Relaxed structures: NbW4CrN6

One point defect at a time was put into NbW4CrN6: W-on-Nb antisite; W vacancy (site 2 of 2); Cr-on-W antisite (site 2 of 2). The perfect cell has 48 atoms. Its lattice was held, and the atoms relaxed.

NbW4CrN6 (P-6m2), spin-polarized, not the ground state, relaxed in PBEsol:
{"group": "P-6m2", "cell": {"a": 2.846, "c": 16.847}, "sites": [["Cr", "1a", 0, 0, 0], ["N", "2i", "2/3", "1/3", 0.0778], ["N", "2i", "2/3", "1/3", 0.2437], ["N", "2i", "2/3", "1/3", 0.4112], ["Nb", "1b", 0, 0, 0.5], ["W", "2g", 0, 0, 0.1585], ["W", "2g", 0, 0, 0.3286]]}

A neutral W vacancy (site 2 of 2) in NbW4CrN6 (P-6m2), 48-atom cell, spin-polarized, not the ground state, relaxed in PBEsol (doubtful):
{"group": "P3m1", "cell": {"a": 5.691, "c": 16.847}, "sites": [["Cr", "1a", 0, 0, 0.9852], ["Cr", "3d", 0.5101, 0.0202, 0.9987], ["N", "1b", "1/3", "2/3", 0.0774], ["N", "1b", "1/3", "2/3", 0.2432], ["N", "1b", "1/3", "2/3", 0.412], ["N", "1b", "1/3", "2/3", 0.592], ["N", "1b", "1/3", "2/3", 0.7588], ["N", "1b", "1/3", "2/3", 0.9163], ["N", "3d", 0.3326, 0.1663, 0.5909], ["N", "3d", 0.3336, 0.1668, 0.2436], ["N", "3d", 0.3337, 0.1668, 0.4127], ["N", "3d", 0.3355, 0.1677, 0.0788], ["N", "3d", 0.3361, 0.168, 0.7537], ["N", "3d", 0.341, 0.1705, 0.9216], ["Nb", "1a", 0, 0, 0.5019], ["Nb", "3d", 0.5006, 0.0011, 0.5013], ["W", "1a", 0, 0, 0.1561], ["W", "1a", 0, 0, 0.3285], ["W", "1a", 0, 0, 0.6778], ["W", "3d", 0.5001, 0.0002, 0.8408], ["W", "3d", 0.5006, 0.0012, 0.1588], ["W", "3d", 0.5006, 0.0013, 0.3296], ["W", "3d", 0.5022, 0.0044, 0.6726]]}

A neutral Cr-on-W antisite (site 2 of 2) in NbW4CrN6 (P-6m2), 48-atom cell, spin-polarized, not the ground state, relaxed in PBEsol (doubtful):
{"group": "P3m1", "cell": {"a": 5.691, "c": 16.847}, "sites": [["Cr", "1a", 0, 0, 0.8411], ["Cr", "1a", 0, 0, 0.9927], ["Cr", "3d", 0.5066, 0.0133, 0.9993], ["N", "1b", "1/3", "2/3", 0.0793], ["N", "1b", "1/3", "2/3", 0.2442], ["N", "1b", "1/3", "2/3", 0.4115], ["N", "1b", "1/3", "2/3", 0.5905], ["N", "1b", "1/3", "2/3", 0.7573], ["N", "1b", "1/3", "2/3", 0.9183], ["N", "3d", 0.3318, 0.1659, 0.9197], ["N", "3d", 0.3325, 0.1662, 0.5902], ["N", "3d", 0.3334, 0.1667, 0.7555], ["N", "3d", 0.3335, 0.1667, 0.4116], ["N", "3d", 0.3335, 0.1668, 0.2437], ["N", "3d", 0.3346, 0.1673, 0.0793], ["Nb", "1a", 0, 0, 0.5008], ["Nb", "3d", 0.5003, 0.0005, 0.5008], ["W", "1a", 0, 0, 0.1579], ["W", "1a", 0, 0, 0.3287], ["W", "1a", 0, 0, 0.6742], ["W", "3d", 0.5003, 0.0007, 0.3293], ["W", "3d", 0.5004, 0.0008, 0.8406], ["W", "3d", 0.5005, 0.0009, 0.1592], ["W", "3d", 0.5015, 0.003, 0.672]]}
